Relaxed structures: GaBi

In GaBi, one Ga atom in 16 was replaced by Ti or Hg. All runs used one cell of 32 atoms, in which the atoms and the lattice relaxed.

Ti substituting for Ga in GaBi (F-43m), 1 in 16, spin-polarized, relaxed in PBE (VASP):
{"group": "I-43m", "cell": {"a": 12.916}, "sites": [["Bi", "8c", 0.1246, 0.1246, 0.8754], ["Bi", "24g", 0.1244, 0.1244, 0.3744], ["Ga", "6b", 0, 0, 0.5], ["Ga", "24g", 0.0007, 0.2509, 0.7491], ["Ti", "2a", 0, 0, 0]]}

Hg substituting for Ga in GaBi (F-43m), 1 in 16, relaxed in PBE (VASP):
{"group": "I-43m", "cell": {"a": 12.93}, "sites": [["Bi", "8c", 0.1289, 0.1289, 0.8711], ["Bi", "24g", 0.1236, 0.1236, 0.3737], ["Ga", "6b", 0, 0, 0.5], ["Ga", "24g", 0.0022, 0.2515, 0.7485], ["Hg", "2a", 0, 0, 0]]}
